Relaxed structures: Au8CuSn2

One point defect at a time was put into Au8CuSn2: Au vacancy (10-fold site); Cu-on-Au antisite (12-fold site); C interstitial. The perfect cell has 33 atoms. Its lattice was held, and the atoms relaxed.

Au8CuSn2 (Immm), relaxed in r2SCAN:
{"group": "Immm", "cell": {"a": 4.263, "b": 7.603, "c": 12.871}, "sites": [["Au", "4h", 0, 0.2892, 0.5], ["Au", "4j", 0, 0.5, 0.3075], ["Au", "8l", 0, 0.242, 0.1468], ["Cu", "2a", 0, 0, 0], ["Sn", "4i", 0, 0, 0.3547]]}

Au8CuSn2 (Immm), relaxed in PBEsol:
{"group": "Immm", "cell": {"a": 4.176, "b": 7.79, "c": 12.46}, "sites": [["Au", "4h", 0, 0.2866, 0.5], ["Au", "4j", 0, 0.5, 0.3126], ["Au", "8l", 0, 0.2423, 0.1523], ["Cu", "2a", 0, 0, 0], ["Sn", "4i", 0, 0, 0.356]]}

Au8CuSn2 (Immm), relaxed in r2SCAN+D3(BJ)-ATM:
{"group": "Immm", "cell": {"a": 4.249, "b": 7.585, "c": 12.805}, "sites": [["Au", "4h", 0, 0.2883, 0.5], ["Au", "4j", 0, 0.5, 0.3084], ["Au", "8l", 0, 0.2427, 0.1472], ["Cu", "2a", 0, 0, 0], ["Sn", "4i", 0, 0, 0.3547]]}

A neutral Au vacancy (10-fold site) in Au8CuSn2 (Immm), 33-atom cell, relaxed in r2SCAN:
{"group": "Imm2", "cell": {"a": 12.79, "b": 12.871, "c": 7.603}, "sites": [["Au", "2b", 0, 0.5, 0.656], ["Au", "4c", 0.1579, 0, 0.5564], ["Au", "4c", 0.1629, 0, 0.1089], ["Au", "4d", 0, 0.1581, 0.118], ["Au", "4d", 0, 0.1631, 0.5403], ["Au", "4d", 0, 0.3112, 0.8476], ["Au", "8e", 0.1594, 0.3548, 0.5759], ["Au", "8e", 0.161, 0.3689, 0.0886], ["Au", "8e", 0.1869, 0.1888, 0.3302], ["Cu", "2a", 0, 0, 0.3316], ["Cu", "4c", 0.177, 0.5, 0.8298], ["Sn", "4d", 0, 0.3722, 0.3236], ["Sn", "8e", 0.1587, 0.1493, 0.8345]]}

A neutral Au vacancy (10-fold site) in Au8CuSn2 (Immm), 33-atom cell, relaxed in PBEsol:
{"group": "Imm2", "cell": {"a": 12.46, "b": 12.529, "c": 7.79}, "sites": [["Au", "2b", 0, 0.5, 0.2029], ["Au", "4c", 0.1568, 0, 0.2323], ["Au", "4c", 0.1642, 0, 0.7769], ["Au", "4c", 0.1774, 0.5, 0.9827], ["Au", "4d", 0, 0.1587, 0.7817], ["Au", "4d", 0, 0.1677, 0.2202], ["Au", "8e", 0.138, 0.336, 0.7475], ["Au", "8e", 0.1533, 0.3399, 0.2484], ["Au", "8e", 0.1861, 0.1778, 0.004], ["Cu", "2a", 0, 0, 0.0034], ["Cu", "4d", 0, 0.3316, 0.0004], ["Sn", "4c", 0.1321, 0.5, 0.5126], ["Sn", "8e", 0.1483, 0.162, 0.4984]]}

A neutral Cu-on-Au antisite (12-fold site) in Au8CuSn2 (Immm), 33-atom cell, relaxed in r2SCAN:
{"group": "Imm2", "cell": {"a": 7.603, "b": 12.79, "c": 12.871}, "sites": [["Au", "2b", 0, 0.5, 0.1697], ["Au", "4c", 0.1915, 0.5, 0.3632], ["Au", "4c", 0.2178, 0.5, 0.9823], ["Au", "4c", 0.2315, 0, 0.1529], ["Au", "4d", 0, 0.1216, 0.8153], ["Au", "4d", 0, 0.1759, 0.1977], ["Au", "8e", 0.1924, 0.3253, 0.8414], ["Au", "8e", 0.204, 0.1691, 0.0034], ["Au", "8e", 0.241, 0.1657, 0.6519], ["Cu", "2a", 0, 0, 0.9895], ["Cu", "2b", 0, 0.5, 0.8075], ["Cu", "4d", 0, 0.3399, 0.015], ["Sn", "2a", 0, 0, 0.3414], ["Sn", "2a", 0, 0, 0.6272], ["Sn", "4d", 0, 0.3104, 0.3685], ["Sn", "4d", 0, 0.3419, 0.6442]]}

A neutral Cu-on-Au antisite (12-fold site) in Au8CuSn2 (Immm), 33-atom cell, relaxed in PBEsol:
{"group": "Imm2", "cell": {"a": 7.79, "b": 12.529, "c": 12.46}, "sites": [["Au", "2b", 0, 0.5, 0.1698], ["Au", "4c", 0.1957, 0.5, 0.3596], ["Au", "4c", 0.2173, 0.5, 0.9847], ["Au", "4c", 0.2441, 0, 0.16], ["Au", "4d", 0, 0.1225, 0.8178], ["Au", "4d", 0, 0.1707, 0.1928], ["Au", "8e", 0.1943, 0.3257, 0.8368], ["Au", "8e", 0.2058, 0.1684, 0.002], ["Au", "8e", 0.2463, 0.1649, 0.656], ["Cu", "2a", 0, 0, 0.0019], ["Cu", "2b", 0, 0.5, 0.8136], ["Cu", "4d", 0, 0.3384, 0.0131], ["Sn", "2a", 0, 0, 0.3458], ["Sn", "2a", 0, 0, 0.6263], ["Sn", "4d", 0, 0.3112, 0.3652], ["Sn", "4d", 0, 0.3367, 0.6385]]}

A neutral C interstitial in Au8CuSn2 (Immm), 33-atom cell, relaxed in r2SCAN:
34
Lattice="0 7.6032 0 6.3948 -3.8016 -6.4357 -6.3948 3.8016 -6.4357" pbc="T T T"
Cu -0.145 7.603 -12.713
Au 0.086 1.995 -10.86
Au 0.086 5.609 -10.86
Au -2.001 7.603 -10.822
Au 2.198 0 -10.251
C -1.236 7.603 -8.906
Au -3.794 3.802 -8.806
Au -0.692 3.802 -8.828
Au 1.934 2.378 -8.499
Au 1.934 5.225 -8.499
Au -2.292 1.535 -8.014
Au -2.292 6.069 -8.014
Sn 0.679 0 -7.947
Sn -4.653 7.603 -7.916
Au 4.249 -2.057 -6.692
Au 4.249 2.057 -6.692
Cu -2.126 3.802 -6.54
Au 0.075 2.28 -6.401
Au 0.075 5.323 -6.401
Au -4.335 5.264 -6.287
Au -4.335 9.943 -6.287
Cu 2.284 3.802 -6.233
Sn 4.311 0 -4.832
Sn 0.007 0 -4.616
Sn -4.091 7.603 -4.628
Au 2.243 1.849 -4.464
Au -2.024 2.072 -4.543
Au -2.024 5.531 -4.543
Au 2.243 5.754 -4.464
Au 0.281 3.802 -3.901
Au -2.084 7.603 -2.536
Sn -1.953 3.802 -2.105
Au 0.176 1.549 -2.004
Au 0.176 6.054 -2.004

A neutral C interstitial in Au8CuSn2 (Immm), 33-atom cell, relaxed in PBEsol:
34
Lattice="0 7.7896 0 6.2645 -3.8948 -6.2298 -6.2645 3.8948 -6.2298" pbc="T T T"
Au 0.052 1.993 -10.546
Au 0.052 5.797 -10.546
Au -1.913 7.79 -10.435
Au 2.127 0 -10
Au -3.909 3.895 -8.539
Au -0.42 3.895 -8.528
C -1.302 7.79 -8.473
Au 2.005 2.357 -8.278
Au 2.005 5.432 -8.278
Sn 4.254 0 -8.176
Au -2.172 1.78 -7.919
Au -2.172 6.01 -7.919
Sn -4.346 7.79 -7.838
Sn 0.67 0 -7.649
Au 4.159 -2.069 -6.363
Au 4.159 2.069 -6.363
Au 0.094 2.301 -6.194
Cu -2.037 3.895 -6.238
Cu 6.12 3.895 -6.221
Au -4.23 5.395 -6.151
Au 0.094 5.489 -6.194
Au -4.23 10.184 -6.151
Cu 2.24 3.895 -6.113
Sn 4.154 0 -4.52
Sn -4.102 7.79 -4.544
Sn 0.093 0 -4.412
Au -2.049 1.993 -4.352
Au -2.049 5.797 -4.352
Au 2.175 2.054 -4.226
Au 2.175 5.735 -4.226
Au 0.041 3.895 -3.88
Au -1.957 7.79 -2.317
Au 0.111 1.799 -1.952
Au 0.111 5.991 -1.952

A neutral C interstitial in Au8CuSn2 (Immm), 33-atom cell, relaxed in r2SCAN+D3(BJ)-ATM:
34
Lattice="0 7.5848 0 6.3736 -3.7924 -6.4025 -6.3736 3.7924 -6.4025" pbc="T T T"
Au 0.076 1.986 -10.803
Au 0.076 5.599 -10.803
Au -2.006 7.585 -10.765
Au 2.188 0 -10.207
C -1.213 7.585 -8.863
Au -3.765 3.792 -8.755
Au -0.686 3.792 -8.775
Au 1.932 2.371 -8.463
Au 1.932 5.214 -8.463
Au -2.277 1.522 -7.963
Au -2.277 6.063 -7.963
Sn 0.692 0 -7.896
Sn -4.637 7.585 -7.882
Au 4.237 -2.044 -6.655
Au 4.237 2.044 -6.655
Cu -2.121 3.792 -6.495
Au 0.076 2.275 -6.368
Au 0.076 5.31 -6.368
Cu 6.224 3.792 -6.251
Au -4.326 5.254 -6.259
Au -4.326 9.916 -6.259
Cu 2.281 3.792 -6.204
Sn 4.294 0 -4.8
Sn 0.005 0 -4.598
Sn -4.087 7.585 -4.611
Au -2.024 2.055 -4.516
Au -2.024 5.53 -4.516
Au 2.231 1.844 -4.435
Au 2.231 5.741 -4.435
Au 0.268 3.792 -3.888
Au -2.073 7.585 -2.511
Sn -1.951 3.792 -2.095
Au 0.182 1.546 -2.007
Au 0.182 6.039 -2.007
